Crystal record: InTaO3 (C2/m)

The starting structure is a calculated one from the Open Quantum Materials Database.

How was it computed?
We optimised the atoms and lattice with plane-wave PBEsol in our DFT code, keeping the symmetry. We then ran the hybrid HSE06 (our DFT code) on the result. For comparison we relaxed it with r2SCAN (our DFT code).

Computing times, on virtual CPUs of a shared Intel Xeon server
Method | k-points | One run
PBEsol (our DFT code) | 3×3×3 | 79 s on 1 CPU
MS1 (VASP) | 3×3×3 | not given
r2SCAN (our DFT code) | 3×3×3 | 58 s on 1 CPU
HSE06 (our DFT code) | 3×3×3 | 2 min on 2 CPUs
HISS (our DFT code) | 3×3×3 | 2.4 min on 2 CPUs
One run is the wall time to compute the 20-atom cell from scratch, at fixed geometry with those k-points, plus any analysis of its bands, orbitals and charges, which differs between methods. Semilocal runs correct the energies, forces and stresses of HSE06 (our DFT code) and HISS (our DFT code) for a coarse k-mesh, and a single run's time leaves them out.

The HSE06 k-mesh is coarse, which can put its gap about 0.05 eV off.

Where are the atoms?
{"space_group": "C2/m (No. 12)", "abc_angstrom": [9.598, 8.273, 8.328], "angles": [90, 99.61, 90], "sites": [["O", "4i", 0.1332, 0, 0.0983], ["O", "4i", 0.3799, 0, 0.5497], ["O", "8j", 0.1184, 0.159, 0.4049], ["O", "8j", 0.3707, 0.174, 0.2884], ["In", "4g", 0, 0.2276, 0], ["In", "4i", 0.7362, 0, 0.2317], ["Ta", "4h", 0, 0.2966, 0.5], ["Ta", "4i", 0.2367, 0, 0.308]]}

Ta has 6 O at 1.86 to 2.24 Å.

What does the calculation predict?
Property | PBEsol | HSE06 | r2SCAN
Band gap (eV) | 1.64 | 2.23 | 2.04
Formation energy (eV/atom) | −2.233 | n/a | −2.414
Volume per atom (Å³) | 16.30 | n/a | 17.02
Bulk modulus (GPa) | 35 | n/a | 37
Harmonic-mean electron mass (m_e) | 0.591 | 0.593 | 0.604

In PBEsol the gap is indirect; the valence edge is mainly In s and O p. The machine-learned potential SevenNet-l3i5 has no result, as it relaxes the parent to another structure.

What is known of its stability?
At 0 K, PBEsol finds no imaginary vibration at the zone centre.